Crystal record: Ca2PbWO6 (C2/m)

Ca2PbWO6 was derived from Ca3WO6 (C2/m) by replacing 33.3% of the Ca by Pb in an ordered pattern.

Structure relaxed by HSE06 in our DFT code. Relaxed separately: r2SCAN (our DFT code) and the machine-learned potential MACE-MPA-0.

Computing times, on virtual CPUs of a shared AMD EPYC server
Method | k-points | One run
HSE06 (our DFT code) | 5×5×5 | 84 s on 2 CPUs
r2SCAN (our DFT code) | 5×5×5 | 57 s on 1 CPU
OFR2 (VASP) | 5×5×5 | not given
r2SCAN+rVV10 (VASP) | 5×5×5 | not given
HSEsol (our DFT code) | 3×3×3 | 43 s on 1 CPU
G0W0@PBE (VASP) | 4×4×4 | not given
G0W0+BSE (VASP) | 6×6×6 | not given
MACE-MPA-0 | n/a | under 1 s on 1 CPU
One run is the wall time to compute the 10-atom cell from scratch, at fixed geometry with those k-points, plus any analysis of its bands, orbitals and charges, which differs between methods. Semilocal runs correct the energies, forces and stresses of HSEsol (our DFT code) for a coarse k-mesh, and a single run's time leaves them out. The time of a method with +BSE in its name includes its semilocal bands and screening, but not the run whose gap it borrows.

A machine-learned potential finds that this structure, once disturbed, distorts and gains at least 18 meV per atom. Spin-orbit coupling is left out of the properties listed below, though the crystal holds Pb and W.

The crystal is monoclinic (C2/m). Its primitive cell in fractional coordinates:
a, b, c = 5.782, 5.782, 5.75 Å; α, β, γ = 116.85°, 116.85°, 60.7°
O 0.3053 0.3053 0.1534
O 0.6947 0.6947 0.8466
O 0.8139 0.3553 0.3734
O 0.1861 0.6447 0.6266
O 0.6447 0.1861 0.6266
O 0.3553 0.8139 0.3734
Pb 0 0 0
Ca 0.2467 0.2467 0.7067
Ca 0.7533 0.7533 0.2933
W 0.5 0.5 0.5

Ca has 5 O at 2.32 to 2.38 Å; Pb has 6 O at 2.43 to 2.69 Å; W has 6 O at 1.92 Å.

Property | Method and value
Band gap (eV) | HSE06 gives 2.71, r2SCAN gives 1.98
Formation energy (eV/atom) | HSE06 gives −2.305, r2SCAN gives −2.514
Volume per atom (Å³) | HSE06 gives 14.29, r2SCAN gives 14.24, MACE-MPA-0 gives 14.98
Bulk modulus (GPa) | MACE-MPA-0 gives 103
Harmonic-mean electron mass (m_e) | r2SCAN gives 0.503
Harmonic-mean hole mass (m_e) | r2SCAN gives 0.60

In HSE06 the gap is indirect. Excitons were added by the Bethe-Salpeter equation (G0W0+BSE, in VASP), on r2SCAN bands moved rigidly to the gap of G0W0@PBE. The equation's k-mesh and limited bands can put its refractive index 5% off, or 10% near the absorption edge. Too narrow a borrowed gap puts the excitons too low by as much, and an index too high. In G0W0+BSE, the mean refractive index at 589 nm is 2.66.

At 0 K, HSE06 finds it unstable, with imaginary vibration at the zone centre (down to 61i cm⁻¹).